Relaxed structures: Co3Cu4Al

The amount of Mn in Co3Cu4Al was varied, by putting it in place of one Cu atom (site 3 of 4) in cells of 32 and 8 atoms. In each cell the atoms and the lattice relaxed.

Co3Cu4Al (P3m1), spin-polarized, relaxed in r2SCAN (VASP):
{"group": "P3m1", "cell": {"a": 2.547, "c": 16.564}, "sites": [["Al", "1a", 0, 0, 0.2519], ["Co", "1a", 0, 0, 0.5064], ["Co", "1a", 0, 0, 0.9977], ["Co", "1b", "1/3", "2/3", 0.6214], ["Cu", "1a", 0, 0, 0.747], ["Cu", "1b", "1/3", "2/3", 0.1238], ["Cu", "1c", "2/3", "1/3", 0.3795], ["Cu", "1c", "2/3", "1/3", 0.8723]]}

Mn substituting for Cu (site 3 of 4) in Co3Cu4Al (P3m1), 6.25% Mn, spin-polarized, relaxed in r2SCAN (VASP):
{"group": "P3m1", "cell": {"a": 5.108, "c": 16.599}, "sites": [["Al", "1a", 0, 0, 0.2518], ["Al", "3d", 0, 0.5, 0.2518], ["Co", "1a", 0, 0, 0.5055], ["Co", "1a", 0, 0, 0.9983], ["Co", "1c", "2/3", "1/3", 0.622], ["Co", "3d", 0.0009, 0.5005, 0.9988], ["Co", "3d", 0.167, 0.334, 0.6201], ["Co", "3d", 0.5002, 0.0004, 0.505], ["Cu", "1b", "1/3", "2/3", 0.3788], ["Cu", "1b", "1/3", "2/3", 0.873], ["Cu", "1c", "2/3", "1/3", 0.1244], ["Cu", "3d", 0.0004, 0.5002, 0.7474], ["Cu", "3d", 0.1666, 0.3332, 0.1243], ["Cu", "3d", 0.333, 0.1665, 0.3789], ["Cu", "3d", 0.3359, 0.168, 0.8739], ["Mn", "1a", 0, 0, 0.7452]]}

Mn substituting for Cu (site 3 of 4) in Co3Cu4Al (P3m1), 6.25% Mn, spin-polarized, relaxed in PBEsol (VASP):
{"group": "P3m1", "cell": {"a": 5.082, "c": 16.395}, "sites": [["Al", "1a", 0, 0, 0.2514], ["Al", "3d", 0, 0.5, 0.2516], ["Co", "1a", 0, 0, 0.5079], ["Co", "1a", 0, 0, 0.9969], ["Co", "1c", "2/3", "1/3", 0.6221], ["Co", "3d", 0.0004, 0.5002, 0.9973], ["Co", "3d", 0.168, 0.336, 0.6218], ["Co", "3d", 0.5003, 0.0007, 0.5067], ["Cu", "1b", "1/3", "2/3", 0.3806], ["Cu", "1b", "1/3", "2/3", 0.8735], ["Cu", "1c", "2/3", "1/3", 0.1222], ["Cu", "3d", 0.0001, 0.5, 0.7473], ["Cu", "3d", 0.1666, 0.3332, 0.1222], ["Cu", "3d", 0.3329, 0.1664, 0.3806], ["Cu", "3d", 0.3341, 0.167, 0.8732], ["Mn", "1a", 0, 0, 0.7433]]}
